Relaxed structures: AgGaS2

In AgGaS2, every S atom was replaced by O or Te. Each began in the structure of AgGaS2, and the atoms and the lattice relaxed within its symmetry.

AgGaS2 (I-42d), relaxed in r2SCAN (our DFT code):
{"group": "I-42d", "cell": {"a": 5.756, "c": 10.392}, "sites": [["Ag", "4a", 0, 0, 0], ["Ga", "4b", 0, 0, 0.5], ["S", "8d", 0.2107, 0.75, 0.625]]}

AgGaS2 (I-42d), relaxed in LDA (VASP):
{"group": "I-42d", "cell": {"a": 5.583, "c": 10.432}, "sites": [["Ag", "4a", 0, 0, 0], ["Ga", "4b", 0, 0, 0.5], ["S", "8d", 0.2198, 0.75, 0.625]]}

AgGaS2 (I-42d), relaxed in SCAN+rVV10 (VASP):
{"group": "I-42d", "cell": {"a": 5.717, "c": 10.358}, "sites": [["Ag", "4a", 0, 0, 0], ["Ga", "4b", 0, 0, 0.5], ["S", "8d", 0.2133, 0.75, 0.625]]}

AgGaO2 (I-42d), relaxed in r2SCAN (our DFT code):
{"group": "I-42d", "cell": {"a": 5.113, "c": 8.275}, "sites": [["Ag", "4a", 0, 0, 0], ["Ga", "4b", 0, 0, 0.5], ["O", "8d", 0.1627, 0.75, 0.625]]}

AgGaO2 (I-42d), relaxed in SCAN+rVV10 (VASP):
{"group": "I-42d", "cell": {"a": 5.09, "c": 8.272}, "sites": [["Ag", "4a", 0, 0, 0], ["Ga", "4b", 0, 0, 0.5], ["O", "8d", 0.1657, 0.75, 0.625]]}

AgGaTe2 (I-42d), relaxed in SCAN+rVV10 (VASP):
{"group": "I-42d", "cell": {"a": 6.283, "c": 12.098}, "sites": [["Ag", "4a", 0, 0, 0], ["Ga", "4b", 0, 0, 0.5], ["Te", "8d", 0.2354, 0.75, 0.625]]}
